Relaxed structures: RbYCdAs2

Films of RbYCdAs2 with (010) faces were cut to different thicknesses. Each has the bulk's composition, and bare surfaces. Indices refer to the conventional cell of the ordered crystal (Cmc21). The in-plane lattice was held at the bulk's, and all atoms relaxed.

The (010) surface of RbYCdAs2 (Cmc21), 7.5 Å film, relaxed in PBEsol (GPAW):
10
Lattice="8.6099 0 0 0 4.1296 0 0 0 19.477" pbc="T T F"
As 0.372 0 6.702
Y 2.976 0 7.084
Cd 0.765 2.065 8.27
Rb 6.34 0 8.509
As 3.616 2.065 8.732
As 7.921 2.065 10.745
Rb 2.035 0 10.968
Cd 5.07 2.065 11.207
Y 7.281 0 12.393
As 4.677 0 12.775

The (010) surface of RbYCdAs2 (Cmc21), 15.0 Å film, relaxed in PBEsol (GPAW):
20
Lattice="8.6099 0 0 0 4.1296 0 0 0 26.9673" pbc="T T F"
As 0.396 0 6.635
Y 2.958 0 7.163
Cd 0.666 2.065 8.251
Rb 6.328 0 8.407
As 3.552 2.065 8.836
As 7.806 2.065 10.621
Rb 1.96 0 11.016
Cd 5.135 2.065 11.146
Y 7.51 0 12.52
As 4.743 0 12.916
As 0.438 2.065 14.052
Y 3.205 2.065 14.447
Cd 0.83 0 15.821
Rb 6.265 2.065 15.951
As 3.501 0 16.346
As 7.857 0 18.131
Rb 2.023 2.065 18.561
Cd 4.971 0 18.716
Y 7.263 2.065 19.804
As 4.701 2.065 20.332

The (010) surface of RbYCdAs2 (Cmc21), 22.5 Å film, relaxed in PBEsol (GPAW):
30
Lattice="8.6099 0 0 0 4.1296 0 0 0 34.4576" pbc="T T F"
As 0.382 0 6.637
Y 2.942 0 7.176
Cd 0.65 2.065 8.255
Rb 6.31 0 8.404
As 3.534 2.065 8.85
As 7.782 2.065 10.615
Rb 1.948 0 11.033
Cd 5.119 2.065 11.159
Y 7.507 0 12.514
As 4.737 0 12.936
As 0.467 2.065 14.013
Y 3.21 2.065 14.471
Cd 0.767 0 15.821
Rb 6.284 2.065 15.903
As 3.483 0 16.386
As 7.788 0 18.072
Cd 5.072 0 18.637
Rb 1.979 2.065 18.554
Y 7.515 2.065 19.986
As 4.772 2.065 20.444
As 0.432 0 21.521
Y 3.202 0 21.943
Cd 0.814 2.065 23.299
Rb 6.253 0 23.424
As 3.477 2.065 23.843
As 7.839 2.065 25.607
Rb 2.005 0 26.053
Cd 4.955 2.065 26.203
Y 7.247 0 27.281
As 4.687 0 27.82
